Relaxed structures: Cd2Hg3Se2TeS2

Hydrostatic pressure was applied to Cd2Hg3Se2TeS2. The atoms and the lattice relaxed at each pressure.

Cd2Hg3Se2TeS2 (Pm), relaxed in r2SCAN (VASP):
{"group": "Pm", "cell": {"a": 7.538, "b": 4.346, "c": 17.928, "beta": 97.96}, "sites": [["Cd", "1a", 0.4046, 0, 0.1997], ["Cd", "1a", 0.7811, 0, 0.4102], ["Cd", "1b", 0.3164, 0.5, 0.3876], ["Cd", "1b", 0.8936, 0.5, 0.1897], ["Hg", "1a", 0.1751, 0, 0.5997], ["Hg", "1a", 0.597, 0, 0.804], ["Hg", "1a", 0.9965, 0, 0.9941], ["Hg", "1b", 0.1139, 0.5, 0.8104], ["Hg", "1b", 0.4999, 0.5, 0.9934], ["Hg", "1b", 0.7168, 0.5, 0.6105], ["S", "1a", 0.4539, 0, 0.3451], ["S", "1a", 0.6508, 0, 0.9505], ["S", "1a", 0.84, 0, 0.5545], ["S", "1b", 0.1526, 0.5, 0.9534], ["Se", "1a", 0.0542, 0, 0.1459], ["Se", "1a", 0.2485, 0, 0.7517], ["Se", "1b", 0.5445, 0.5, 0.1454], ["Se", "1b", 0.7609, 0.5, 0.7586], ["Te", "1b", 0.3559, 0.5, 0.547], ["Te", "1b", 0.944, 0.5, 0.3487]]}

Cd2Hg3Se2TeS2 (Pm), relaxed in SOGGA (VASP):
{"group": "Pm", "cell": {"a": 7.439, "b": 4.29, "c": 17.711, "beta": 97.99}, "sites": [["Cd", "1a", 0.4057, 0, 0.2002], ["Cd", "1a", 0.782, 0, 0.4108], ["Cd", "1b", 0.3172, 0.5, 0.3875], ["Cd", "1b", 0.8934, 0.5, 0.1899], ["Hg", "1a", 0.1758, 0, 0.6008], ["Hg", "1a", 0.5982, 0, 0.8048], ["Hg", "1a", 0.9974, 0, 0.9941], ["Hg", "1b", 0.1111, 0.5, 0.81], ["Hg", "1b", 0.499, 0.5, 0.9928], ["Hg", "1b", 0.716, 0.5, 0.6092], ["S", "1a", 0.4551, 0, 0.3453], ["S", "1a", 0.6511, 0, 0.9507], ["S", "1a", 0.8403, 0, 0.555], ["S", "1b", 0.152, 0.5, 0.9532], ["Se", "1a", 0.0548, 0, 0.1459], ["Se", "1a", 0.2488, 0, 0.7521], ["Se", "1b", 0.544, 0.5, 0.1448], ["Se", "1b", 0.7593, 0.5, 0.7578], ["Te", "1b", 0.3545, 0.5, 0.5466], ["Te", "1b", 0.9442, 0.5, 0.3486]]}

Cd2Hg3Se2TeS2 (Pm), at 1.5 GPa, relaxed in r2SCAN (VASP):
{"group": "Pm", "cell": {"a": 7.469, "b": 4.306, "c": 17.744, "beta": 97.89}, "sites": [["Cd", "1a", 0.403, 0, 0.1991], ["Cd", "1a", 0.7778, 0, 0.4105], ["Cd", "1b", 0.3157, 0.5, 0.3874], ["Cd", "1b", 0.8938, 0.5, 0.1902], ["Hg", "1a", 0.1721, 0, 0.5955], ["Hg", "1a", 0.5932, 0, 0.8021], ["Hg", "1a", 0.9938, 0, 0.993], ["Hg", "1b", 0.1224, 0.5, 0.812], ["Hg", "1b", 0.5024, 0.5, 0.9936], ["Hg", "1b", 0.7204, 0.5, 0.6141], ["S", "1a", 0.4522, 0, 0.3445], ["S", "1a", 0.6497, 0, 0.9498], ["S", "1a", 0.8367, 0, 0.5549], ["S", "1b", 0.1539, 0.5, 0.9547], ["Se", "1a", 0.0533, 0, 0.1455], ["Se", "1a", 0.2468, 0, 0.7494], ["Se", "1b", 0.5446, 0.5, 0.1456], ["Se", "1b", 0.7655, 0.5, 0.7616], ["Te", "1b", 0.3599, 0.5, 0.5471], ["Te", "1b", 0.9429, 0.5, 0.3494]]}

Cd2Hg3Se2TeS2 (Pm), at 1.5 GPa, relaxed in PBEsol (VASP):
{"group": "Pm", "cell": {"a": 7.404, "b": 4.27, "c": 17.621, "beta": 97.95}, "sites": [["Cd", "1a", 0.4056, 0, 0.2001], ["Cd", "1a", 0.7811, 0, 0.4109], ["Cd", "1b", 0.3165, 0.5, 0.387], ["Cd", "1b", 0.8935, 0.5, 0.19], ["Hg", "1a", 0.1742, 0, 0.5993], ["Hg", "1a", 0.5973, 0, 0.8043], ["Hg", "1a", 0.9969, 0, 0.9941], ["Hg", "1b", 0.1145, 0.5, 0.8106], ["Hg", "1b", 0.5001, 0.5, 0.9929], ["Hg", "1b", 0.7159, 0.5, 0.6104], ["S", "1a", 0.4546, 0, 0.345], ["S", "1a", 0.6513, 0, 0.9507], ["S", "1a", 0.8382, 0, 0.5549], ["S", "1b", 0.1528, 0.5, 0.9539], ["Se", "1a", 0.055, 0, 0.1461], ["Se", "1a", 0.2485, 0, 0.7511], ["Se", "1b", 0.5442, 0.5, 0.1449], ["Se", "1b", 0.7614, 0.5, 0.7589], ["Te", "1b", 0.355, 0.5, 0.5461], ["Te", "1b", 0.9435, 0.5, 0.3488]]}

Cd2Hg3Se2TeS2 (Pm), at 1.5 GPa, relaxed in SOGGA (VASP):
{"group": "Pm", "cell": {"a": 7.372, "b": 4.253, "c": 17.545, "beta": 97.91}, "sites": [["Cd", "1a", 0.4052, 0, 0.1999], ["Cd", "1a", 0.7799, 0, 0.4114], ["Cd", "1b", 0.3164, 0.5, 0.3869], ["Cd", "1b", 0.8933, 0.5, 0.1901], ["Hg", "1a", 0.1733, 0, 0.5979], ["Hg", "1a", 0.5957, 0, 0.8037], ["Hg", "1a", 0.9959, 0, 0.9936], ["Hg", "1b", 0.1176, 0.5, 0.8111], ["Hg", "1b", 0.5007, 0.5, 0.9926], ["Hg", "1b", 0.7176, 0.5, 0.612], ["S", "1a", 0.4542, 0, 0.3448], ["S", "1a", 0.6508, 0, 0.9503], ["S", "1a", 0.8372, 0, 0.5555], ["S", "1b", 0.1531, 0.5, 0.9543], ["Se", "1a", 0.0545, 0, 0.1458], ["Se", "1a", 0.2478, 0, 0.7502], ["Se", "1b", 0.5439, 0.5, 0.1446], ["Se", "1b", 0.7631, 0.5, 0.7602], ["Te", "1b", 0.357, 0.5, 0.5463], ["Te", "1b", 0.943, 0.5, 0.3491]]}

Cd2Hg3Se2TeS2 (Pm), at 3 GPa, relaxed in r2SCAN (VASP):
{"group": "Pm", "cell": {"a": 7.4, "b": 4.272, "c": 17.451, "beta": 97.85}, "sites": [["Cd", "1a", 0.3894, 0, 0.1957], ["Cd", "1a", 0.7644, 0, 0.408], ["Cd", "1b", 0.3183, 0.5, 0.3926], ["Cd", "1b", 0.8956, 0.5, 0.1939], ["Hg", "1a", 0.166, 0, 0.579], ["Hg", "1a", 0.5785, 0, 0.7888], ["Hg", "1a", 0.9796, 0, 0.9862], ["Hg", "1b", 0.1556, 0.5, 0.819], ["Hg", "1b", 0.5166, 0.5, 0.9972], ["Hg", "1b", 0.7487, 0.5, 0.6252], ["S", "1a", 0.441, 0, 0.3426], ["S", "1a", 0.6391, 0, 0.944], ["S", "1a", 0.8298, 0, 0.5547], ["S", "1b", 0.1571, 0.5, 0.9603], ["Se", "1a", 0.0421, 0, 0.1423], ["Se", "1a", 0.2326, 0, 0.7427], ["Se", "1b", 0.5444, 0.5, 0.1486], ["Se", "1b", 0.7781, 0.5, 0.7723], ["Te", "1b", 0.3791, 0.5, 0.5529], ["Te", "1b", 0.944, 0.5, 0.354]]}

Cd2Hg3Se2TeS2 (Pm), at 3 GPa, relaxed in PBEsol (VASP):
{"group": "Pm", "cell": {"a": 7.345, "b": 4.235, "c": 17.422, "beta": 97.81}, "sites": [["Cd", "1a", 0.4006, 0, 0.1982], ["Cd", "1a", 0.7735, 0, 0.4103], ["Cd", "1b", 0.317, 0.5, 0.3884], ["Cd", "1b", 0.8951, 0.5, 0.1919], ["Hg", "1a", 0.1685, 0, 0.5902], ["Hg", "1a", 0.5874, 0, 0.7989], ["Hg", "1a", 0.9895, 0, 0.9913], ["Hg", "1b", 0.132, 0.5, 0.814], ["Hg", "1b", 0.5053, 0.5, 0.994], ["Hg", "1b", 0.7278, 0.5, 0.6181], ["S", "1a", 0.4497, 0, 0.3436], ["S", "1a", 0.6469, 0, 0.9479], ["S", "1a", 0.832, 0, 0.5551], ["S", "1b", 0.1551, 0.5, 0.9567], ["Se", "1a", 0.0513, 0, 0.1447], ["Se", "1a", 0.2419, 0, 0.7458], ["Se", "1b", 0.5456, 0.5, 0.1459], ["Se", "1b", 0.7707, 0.5, 0.7657], ["Te", "1b", 0.3665, 0.5, 0.5481], ["Te", "1b", 0.9435, 0.5, 0.3511]]}

Cd2Hg3Se2TeS2 (Pm), at 3 GPa, relaxed in SOGGA (VASP):
{"group": "Pm", "cell": {"a": 7.317, "b": 4.216, "c": 17.297, "beta": 97.8}, "sites": [["Cd", "1a", 0.3937, 0, 0.1964], ["Cd", "1a", 0.7664, 0, 0.4094], ["Cd", "1b", 0.3183, 0.5, 0.3909], ["Cd", "1b", 0.8954, 0.5, 0.1937], ["Hg", "1a", 0.1648, 0, 0.5837], ["Hg", "1a", 0.5816, 0, 0.7944], ["Hg", "1a", 0.9858, 0, 0.988], ["Hg", "1b", 0.1447, 0.5, 0.816], ["Hg", "1b", 0.5114, 0.5, 0.9951], ["Hg", "1b", 0.7398, 0.5, 0.6232], ["S", "1a", 0.444, 0, 0.3426], ["S", "1a", 0.6443, 0, 0.9456], ["S", "1a", 0.8283, 0, 0.5552], ["S", "1b", 0.1582, 0.5, 0.9583], ["Se", "1a", 0.0456, 0, 0.1429], ["Se", "1a", 0.237, 0, 0.7426], ["Se", "1b", 0.5453, 0.5, 0.147], ["Se", "1b", 0.7764, 0.5, 0.7706], ["Te", "1b", 0.375, 0.5, 0.551], ["Te", "1b", 0.9439, 0.5, 0.3535]]}

Cd2Hg3Se2TeS2 (Pm), at 4.5 GPa, relaxed in r2SCAN (VASP):
{"group": "Pm", "cell": {"a": 7.358, "b": 4.219, "c": 17.206, "beta": 98.41}, "sites": [["Cd", "1a", 0.3731, 0, 0.1914], ["Cd", "1a", 0.754, 0, 0.4045], ["Cd", "1b", 0.325, 0.5, 0.3983], ["Cd", "1b", 0.8969, 0.5, 0.1978], ["Hg", "1a", 0.1687, 0, 0.5703], ["Hg", "1a", 0.5685, 0, 0.779], ["Hg", "1a", 0.9691, 0, 0.9784], ["Hg", "1b", 0.1702, 0.5, 0.8235], ["Hg", "1b", 0.5283, 0.5, 0.0012], ["Hg", "1b", 0.7817, 0.5, 0.6308], ["S", "1a", 0.4306, 0, 0.3405], ["S", "1a", 0.6284, 0, 0.9396], ["S", "1a", 0.8321, 0, 0.5537], ["S", "1b", 0.1585, 0.5, 0.9645], ["Se", "1a", 0.0275, 0, 0.1386], ["Se", "1a", 0.2203, 0, 0.7399], ["Se", "1b", 0.5429, 0.5, 0.1521], ["Se", "1b", 0.7801, 0.5, 0.7776], ["Te", "1b", 0.3958, 0.5, 0.5595], ["Te", "1b", 0.9482, 0.5, 0.3587]]}

Cd2Hg3Se2TeS2 (Pm), at 4.5 GPa, relaxed in PBEsol (VASP):
{"group": "Pm", "cell": {"a": 7.297, "b": 4.187, "c": 17.1, "beta": 98.02}, "sites": [["Cd", "1a", 0.3821, 0, 0.1926], ["Cd", "1a", 0.7549, 0, 0.4049], ["Cd", "1b", 0.3244, 0.5, 0.3974], ["Cd", "1b", 0.9008, 0.5, 0.1975], ["Hg", "1a", 0.1628, 0, 0.5732], ["Hg", "1a", 0.5704, 0, 0.7851], ["Hg", "1a", 0.9748, 0, 0.9814], ["Hg", "1b", 0.1605, 0.5, 0.8199], ["Hg", "1b", 0.5198, 0.5, 0.9987], ["Hg", "1b", 0.769, 0.5, 0.6295], ["S", "1a", 0.4323, 0, 0.3408], ["S", "1a", 0.6344, 0, 0.9412], ["S", "1a", 0.8258, 0, 0.5533], ["S", "1b", 0.1603, 0.5, 0.9622], ["Se", "1a", 0.036, 0, 0.1395], ["Se", "1a", 0.224, 0, 0.7383], ["Se", "1b", 0.5484, 0.5, 0.1509], ["Se", "1b", 0.7803, 0.5, 0.7772], ["Te", "1b", 0.3905, 0.5, 0.5583], ["Te", "1b", 0.9484, 0.5, 0.3581]]}

Cd2Hg3Se2TeS2 (Pm), at 4.5 GPa, relaxed in SOGGA (VASP):
{"group": "Pm", "cell": {"a": 7.269, "b": 4.155, "c": 16.916, "beta": 98.37}, "sites": [["Cd", "1a", 0.3705, 0, 0.1883], ["Cd", "1a", 0.7452, 0, 0.4013], ["Cd", "1b", 0.3326, 0.5, 0.4027], ["Cd", "1b", 0.9043, 0.5, 0.2015], ["Hg", "1a", 0.1626, 0, 0.5668], ["Hg", "1a", 0.5661, 0, 0.7789], ["Hg", "1a", 0.9685, 0, 0.9756], ["Hg", "1b", 0.1702, 0.5, 0.8222], ["Hg", "1b", 0.5268, 0.5, 0.0012], ["Hg", "1b", 0.7906, 0.5, 0.6325], ["S", "1a", 0.4218, 0, 0.3389], ["S", "1a", 0.6275, 0, 0.9382], ["S", "1a", 0.8257, 0, 0.5522], ["S", "1b", 0.1615, 0.5, 0.9648], ["Se", "1a", 0.0243, 0, 0.1366], ["Se", "1a", 0.2174, 0, 0.7362], ["Se", "1b", 0.5491, 0.5, 0.1538], ["Se", "1b", 0.7822, 0.5, 0.7803], ["Te", "1b", 0.4, 0.5, 0.5648], ["Te", "1b", 0.9529, 0.5, 0.3632]]}
